Crystal record: Zr2PdZn (Fm-3m)

This crystal was built from Sc2IrZn (Fm-3m) by replacing Ir by Pd, then replacing Sc by Zr.

We optimised the atoms and lattice with plane-wave PBEsol in VASP, keeping the symmetry. For comparison we relaxed it with the machine-learned potential PET-MAD-S 1.6.

Computing times, on virtual CPUs of a shared Intel Xeon server
Method | k-points | One run
PBEsol (VASP) | 10×10×10 | 28 s on 1 CPU
PET-MAD-S 1.6 | n/a | under 1 s on 1 CPU
One run is the wall time to compute the 4-atom cell from scratch, at fixed geometry with those k-points, plus any analysis of its bands, orbitals and charges, which differs between methods.

A machine-learned potential finds that this structure, once disturbed, distorts and gains at least 51 meV per atom. PBEsol: This metal's shear constants change too much with the k-mesh or smearing to give. The Fermi velocity is from interpolated bands, which at times puts it 10 to 20% too low. The density of states is a broadened average over interpolated bands, and can be 20% or more from the value at the Fermi level itself.

data_Zr2PdZn
_symmetry_space_group_name_H-M 'Fm-3m'
_symmetry_Int_Tables_number 225
_cell_length_a 6.618
_cell_length_b 6.618
_cell_length_c 6.618
_cell_angle_alpha 90
_cell_angle_beta 90
_cell_angle_gamma 90
loop_
_atom_site_label
_atom_site_fract_x
_atom_site_fract_y
_atom_site_fract_z
Zr1 0.25 0.25 0.25
Zn1 0 0 0
Pd1 0 0 0.5

Formation energy (eV/atom): PBEsol gives −0.375, PET-MAD-S 1.6 gives −0.406
Volume per atom (Å³): PBEsol gives 18.12, PET-MAD-S 1.6 gives 18.47
Bulk modulus (GPa): PBEsol gives 133
Density of states at E_F (states/eV per atom): PBEsol gives 1.38
Highest phonon at Γ (cm⁻¹): PBEsol gives 183, PET-MAD-S 1.6 gives 180
Mean Fermi velocity (10⁵ m/s): PBEsol gives 2.8

It has no band gap in PBEsol, and the states at the Fermi level are mainly Zr d and Pd d.

At 0 K, PBEsol finds no imaginary vibration at the zone centre, though PET-MAD-S 1.6 finds it unstable against strain.